Relaxed structures: WIr5Al4

In WIr5Al4, every Ir atom was replaced by Ni or Ru. Each began in the structure of WIr5Al4, and the atoms and the lattice relaxed within its symmetry.

WIr5Al4 (P4/mmm), relaxed in r2SCAN:
{"group": "P4/mmm", "cell": {"a": 2.922, "c": 16.013}, "sites": [["Al", "2g", 0, 0, 0.2129], ["Al", "2g", 0, 0, 0.4043], ["Ir", "1d", 0.5, 0.5, 0.5], ["Ir", "2h", 0.5, 0.5, 0.116], ["Ir", "2h", 0.5, 0.5, 0.3098], ["W", "1a", 0, 0, 0]]}

WIr5Al4 (P4/mmm), relaxed in HSE06:
{"group": "P4/mmm", "cell": {"a": 2.908, "c": 16.004}, "sites": [["Al", "2g", 0, 0, 0.2124], ["Al", "2g", 0, 0, 0.4042], ["Ir", "1d", 0.5, 0.5, 0.5], ["Ir", "2h", 0.5, 0.5, 0.1171], ["Ir", "2h", 0.5, 0.5, 0.3101], ["W", "1a", 0, 0, 0]]}

WIr5Al4 (P4/mmm), relaxed in HSEsol:
{"group": "P4/mmm", "cell": {"a": 2.893, "c": 15.919}, "sites": [["Al", "2g", 0, 0, 0.2124], ["Al", "2g", 0, 0, 0.4042], ["Ir", "1d", 0.5, 0.5, 0.5], ["Ir", "2h", 0.5, 0.5, 0.1169], ["Ir", "2h", 0.5, 0.5, 0.3101], ["W", "1a", 0, 0, 0]]}

WNi5Al4 (P4/mmm), relaxed in PBEsol:
{"group": "P4/mmm", "cell": {"a": 2.787, "c": 15.345}, "sites": [["Al", "2g", 0, 0, 0.2088], ["Al", "2g", 0, 0, 0.4029], ["Ni", "1d", 0.5, 0.5, 0.5], ["Ni", "2h", 0.5, 0.5, 0.1132], ["Ni", "2h", 0.5, 0.5, 0.3059], ["W", "1a", 0, 0, 0]]}

WNi5Al4 (P4/mmm), relaxed in HSE06:
{"group": "P4/mmm", "cell": {"a": 2.8, "c": 15.238}, "sites": [["Al", "2g", 0, 0, 0.2089], ["Al", "2g", 0, 0, 0.4033], ["Ni", "1d", 0.5, 0.5, 0.5], ["Ni", "2h", 0.5, 0.5, 0.1148], ["Ni", "2h", 0.5, 0.5, 0.3064], ["W", "1a", 0, 0, 0]]}

WNi5Al4 (P4/mmm), relaxed in HSEsol:
{"group": "P4/mmm", "cell": {"a": 2.779, "c": 15.125}, "sites": [["Al", "2g", 0, 0, 0.2091], ["Al", "2g", 0, 0, 0.4033], ["Ni", "1d", 0.5, 0.5, 0.5], ["Ni", "2h", 0.5, 0.5, 0.1149], ["Ni", "2h", 0.5, 0.5, 0.3064], ["W", "1a", 0, 0, 0]]}

WNi5Al4 (P4/mmm), held on the lattice of WIr5Al4, relaxed in r2SCAN:
{"group": "P4/mmm", "cell": {"a": 2.922, "c": 16.015}, "sites": [["Al", "2g", 0, 0, 0.2065], ["Al", "2g", 0, 0, 0.4021], ["Ni", "1d", 0.5, 0.5, 0.5], ["Ni", "2h", 0.5, 0.5, 0.1097], ["Ni", "2h", 0.5, 0.5, 0.3047], ["W", "1a", 0, 0, 0]]}

WNi5Al4 (P4/mmm), held on the lattice of WIr5Al4, relaxed in PBEsol:
{"group": "P4/mmm", "cell": {"a": 2.904, "c": 16.142}, "sites": [["Al", "2g", 0, 0, 0.2059], ["Al", "2g", 0, 0, 0.4019], ["Ni", "1d", 0.5, 0.5, 0.5], ["Ni", "2h", 0.5, 0.5, 0.1083], ["Ni", "2h", 0.5, 0.5, 0.3043], ["W", "1a", 0, 0, 0]]}

WNi5Al4 (P4/mmm), held on the lattice of WIr5Al4, relaxed in HSE06:
{"group": "P4/mmm", "cell": {"a": 2.908, "c": 16.005}, "sites": [["Al", "2g", 0, 0, 0.2055], ["Al", "2g", 0, 0, 0.4025], ["Ni", "1d", 0.5, 0.5, 0.5], ["Ni", "2h", 0.5, 0.5, 0.1096], ["Ni", "2h", 0.5, 0.5, 0.305], ["W", "1a", 0, 0, 0]]}

WNi5Al4 (P4/mmm), held on the lattice of WIr5Al4, relaxed in HSEsol:
{"group": "P4/mmm", "cell": {"a": 2.893, "c": 15.915}, "sites": [["Al", "2g", 0, 0, 0.2055], ["Al", "2g", 0, 0, 0.4024], ["Ni", "1d", 0.5, 0.5, 0.5], ["Ni", "2h", 0.5, 0.5, 0.1094], ["Ni", "2h", 0.5, 0.5, 0.3049], ["W", "1a", 0, 0, 0]]}
